Relaxed structures: SnS

Biaxial strain was applied to SnS in the (100) plane. Positive strain is tensile. The atoms and the rest of the lattice relaxed, so that the only stress is the imposed one.

SnS (Pnma), -2.4% biaxial strain in the (100) plane, relaxed in rVV10:
{"group": "Pnma", "cell": {"a": 11.666, "b": 3.967, "c": 4.328}, "sites": [["S", "4c", 0.1502, 0.75, 0.5373], ["Sn", "4c", 0.1215, 0.25, 0.1224]]}

SnS (Pnma), -1.2% biaxial strain in the (100) plane, relaxed in rVV10:
{"group": "Pnma", "cell": {"a": 11.579, "b": 4.016, "c": 4.381}, "sites": [["S", "4c", 0.1493, 0.75, 0.5342], ["Sn", "4c", 0.1214, 0.25, 0.1278]]}

SnS (Pnma), +1.2% biaxial strain in the (100) plane, relaxed in rVV10:
{"group": "Pnma", "cell": {"a": 11.404, "b": 4.113, "c": 4.488}, "sites": [["S", "4c", 0.1482, 0.75, 0.5258], ["Sn", "4c", 0.1207, 0.25, 0.1365]]}

SnS (Pnma), +2.4% biaxial strain in the (100) plane, relaxed in rVV10:
{"group": "Pnma", "cell": {"a": 11.317, "b": 4.162, "c": 4.541}, "sites": [["S", "4c", 0.1479, 0.75, 0.5223], ["Sn", "4c", 0.12, 0.25, 0.1416]]}

SnS (Pnma), +2.4% biaxial strain in the (100) plane, other dimensions held, relaxed in rVV10:
{"group": "Pnma", "cell": {"a": 11.494, "b": 4.162, "c": 4.541}, "sites": [["S", "4c", 0.1491, 0.75, 0.5231], ["Sn", "4c", 0.122, 0.25, 0.1407]]}
